Crystal record: LuBrI2 (P21/m)

LuBrI2 was modelled from LaBrI2 (P21/m) by replacing La by Lu.

Method
Structure relaxed by r2SCAN in our DFT code. Also run on that structure: the hybrid HSE06 (our DFT code). Relaxed separately: PBEsol (our DFT code).

Computing times, on virtual CPUs of a shared AMD EPYC server
Method | k-points | One run
r2SCAN (our DFT code) | 4×6×3 | 92 s on 1 CPU
PBEsol (our DFT code) | 4×6×3 | 60 s on 1 CPU
r2SCAN+D3(BJ) (our DFT code) | 4×6×3 | 44 s on 1 CPU
HSE06 (our DFT code) | 2×4×2 | 1.8 min on 1 CPU
DD-RSH-CAM+SOC (our DFT code) | 2×3×2 | 8.3 min on 4 CPUs
One run is the wall time to compute the 8-atom cell from scratch, at fixed geometry with those k-points, plus any analysis of its bands, orbitals and charges, which differs between methods. One run of DD-RSH-CAM+SOC (our DFT code) leaves out the run for its permittivity. Semilocal runs correct the energies, forces and stresses of HSE06 (our DFT code) for a coarse k-mesh, and a single run's time leaves them out.

The cell's proportions changed by 42% as it relaxed. Spin-orbit coupling is left out of the properties listed below, though the crystal holds I. The formation energy's elemental references include the Br2 molecule and the I2 molecule. The HSE06 k-mesh is coarse, which can put its gap about 0.05 eV off.

Structure
The crystal is monoclinic (P21/m). Its primitive cell in extended XYZ format, in Å:
8
Lattice="8.5668 0 0.0789 0 3.9254 0 -3.7863 0 9.3759" pbc="T T T"
Br 5.337 2.944 4.225
Br -0.556 0.981 5.23
I -2.148 2.944 8.062
I 6.929 0.981 1.392
I 2.831 2.944 6.786
I 1.949 0.981 2.669
Lu -0.316 2.944 3.155
Lu 5.097 0.981 6.3

Properties
Method | Band gap (eV) | Formation energy (eV/atom) | Volume per atom (Å³) | Mean static permittivity
r2SCAN | 2.92 | −1.817 | 39.56 | 6.3
HSE06 | 3.52 | n/a | n/a | n/a
PBEsol | 2.34 | −1.659 | 36.78 | 7.1

In r2SCAN the gap is indirect; the valence edge is mainly I p; the conduction edge is mainly Lu d. The machine-learned potential PET-OMat-S disagrees on the volume per atom, giving 45.86 Å³. Local-orbital vdW-DF-cx in the program SIESTA disagrees on the volume per atom, giving 33.43 Å³. SCAN+rVV10 in the program VASP has no result, as its relaxation didn't settle in 14 steps.

Stability
At 0 K, r2SCAN finds no imaginary vibration at the zone centre, though the machine-learned potential PET-OMat-S finds almost no stiffness against one strain.